Relaxed structures: BaLa2Nb2O9

In BaLa2Nb2O9, every Ba atom was replaced by Ca, Sr or Pb. Each began in the structure of BaLa2Nb2O9, and the atoms and the lattice relaxed within its symmetry.

CaLa2Nb2O9 (I4/mmm), unstable to distortion according to a learned potential, relaxed in PBEsol (VASP):
{"group": "I4/mmm", "cell": {"a": 3.915, "c": 24.803}, "sites": [["Ca", "2a", 0, 0, 0], ["La", "4e", 0, 0, 0.1992], ["Nb", "4e", 0, 0, 0.4169], ["O", "2b", 0, 0, 0.5], ["O", "4d", 0, 0.5, 0.25], ["O", "4e", 0, 0, 0.3418], ["O", "8g", 0, 0.5, 0.0741]]}

CaLa2Nb2O9 (I4/mmm), unstable to distortion according to a learned potential, relaxed in r2SCAN (VASP):
{"group": "I4/mmm", "cell": {"a": 3.934, "c": 24.98}, "sites": [["Ca", "2a", 0, 0, 0], ["La", "4e", 0, 0, 0.199], ["Nb", "4e", 0, 0, 0.4172], ["O", "2b", 0, 0, 0.5], ["O", "4d", 0, 0.5, 0.25], ["O", "4e", 0, 0, 0.3427], ["O", "8g", 0, 0.5, 0.074]]}

SrLa2Nb2O9 (I4/mmm), unstable to distortion according to a learned potential, relaxed in PBEsol (VASP):
{"group": "I4/mmm", "cell": {"a": 3.937, "c": 24.798}, "sites": [["La", "4e", 0, 0, 0.1996], ["Nb", "4e", 0, 0, 0.4152], ["O", "2b", 0, 0, 0.5], ["O", "4d", 0, 0.5, 0.25], ["O", "4e", 0, 0, 0.3404], ["O", "8g", 0, 0.5, 0.0769], ["Sr", "2a", 0, 0, 0]]}

SrLa2Nb2O9 (I4/mmm), unstable to distortion according to a learned potential, relaxed in r2SCAN (VASP):
{"group": "I4/mmm", "cell": {"a": 3.956, "c": 24.975}, "sites": [["La", "4e", 0, 0, 0.1995], ["Nb", "4e", 0, 0, 0.4153], ["O", "2b", 0, 0, 0.5], ["O", "4d", 0, 0.5, 0.25], ["O", "4e", 0, 0, 0.3412], ["O", "8g", 0, 0.5, 0.077], ["Sr", "2a", 0, 0, 0]]}

PbLa2Nb2O9 (I4/mmm), unstable to distortion according to a learned potential, relaxed in PBEsol (VASP):
{"group": "I4/mmm", "cell": {"a": 3.946, "c": 24.803}, "sites": [["La", "4e", 0, 0, 0.1998], ["Nb", "4e", 0, 0, 0.4139], ["O", "2b", 0, 0, 0.5], ["O", "4d", 0, 0.5, 0.25], ["O", "4e", 0, 0, 0.3394], ["O", "8g", 0, 0.5, 0.0794], ["Pb", "2a", 0, 0, 0]]}

PbLa2Nb2O9 (I4/mmm), unstable to distortion according to a learned potential, relaxed in r2SCAN (VASP):
{"group": "I4/mmm", "cell": {"a": 3.965, "c": 24.987}, "sites": [["La", "4e", 0, 0, 0.1997], ["Nb", "4e", 0, 0, 0.414], ["O", "2b", 0, 0, 0.5], ["O", "4d", 0, 0.5, 0.25], ["O", "4e", 0, 0, 0.3402], ["O", "8g", 0, 0.5, 0.0794], ["Pb", "2a", 0, 0, 0]]}

PbLa2Nb2O9 (I4/mmm), held on the lattice of BaLa2Nb2O9, relaxed in HSE06 (VASP):
{"group": "I4/mmm", "cell": {"a": 3.971, "c": 25.096}, "sites": [["La", "4e", 0, 0, 0.2003], ["Nb", "4e", 0, 0, 0.4151], ["O", "2b", 0, 0, 0.5], ["O", "4d", 0, 0.5, 0.25], ["O", "4e", 0, 0, 0.342], ["O", "8g", 0, 0.5, 0.0786], ["Pb", "2a", 0, 0, 0]]}

PbLa2Nb2O9 (I4/mmm), held on the lattice of BaLa2Nb2O9, relaxed in PBEsol (VASP):
{"group": "I4/mmm", "cell": {"a": 3.968, "c": 24.772}, "sites": [["La", "4e", 0, 0, 0.2], ["Nb", "4e", 0, 0, 0.4141], ["O", "2b", 0, 0, 0.5], ["O", "4d", 0, 0.5, 0.25], ["O", "4e", 0, 0, 0.3395], ["O", "8g", 0, 0.5, 0.0794], ["Pb", "2a", 0, 0, 0]]}

PbLa2Nb2O9 (I4/mmm), held on the lattice of BaLa2Nb2O9, relaxed in r2SCAN (VASP):
{"group": "I4/mmm", "cell": {"a": 3.991, "c": 24.96}, "sites": [["La", "4e", 0, 0, 0.1999], ["Nb", "4e", 0, 0, 0.4142], ["O", "2b", 0, 0, 0.5], ["O", "4d", 0, 0.5, 0.25], ["O", "4e", 0, 0, 0.3404], ["O", "8g", 0, 0.5, 0.0793], ["Pb", "2a", 0, 0, 0]]}
